Fe3CoMnNi (P4mm)

Fe3CoMnNi was derived from Fe3CoPtNi (P4mm; itself made from CoFe by substitution) by replacing Pt by Mn.

How was it computed?
Structure relaxed by LDA in the program VASP.

Computing times, on virtual CPUs of a shared server
Method | k-points | One run
LDA (VASP) | 13×13×5 | 5.4 min on 2 CPUs
One run is the wall time to compute the 6-atom cell from scratch, at fixed geometry with those k-points, plus any analysis of its bands, orbitals and charges, which differs between methods.

The cell's proportions changed by 59% as it relaxed. The density of states is a broadened average over interpolated bands, and can be 20% or more from the value at the Fermi level itself. The formation energy's elemental references include antiferromagnetic fcc Mn. Bulk Fe3CoMnNi was computed with parallel spins. At its relaxed geometry under LDA, the lower of two antiparallel starts ends within 15 meV per magnetic atom, so the true order is left open.

Where are the atoms?
The crystal is tetragonal (P4mm). Its primitive cell in POSCAR format:
Fe3CoMnNi
1.0
2.3983 0 0
0 2.3983 0
0 0 10.3241
Fe Co Ni Mn
3 1 1 1
Direct
0 0 0.0002
0 0 0.6712
0 0 0.3291
0.5 0.5 0.8352
0.5 0.5 0.5002
0.5 0.5 0.1642

What does the calculation predict?
Property | LDA
Formation energy (eV/atom) | −0.030
Spin moment per atom (μB) | 0.55
Volume per atom (Å³) | 9.90
Density of states at E_F (states/eV per atom) | 1.56

It has no band gap in LDA. The machine-learned potential MACE-MPA-0 has no result, as it relaxes the parent to another structure.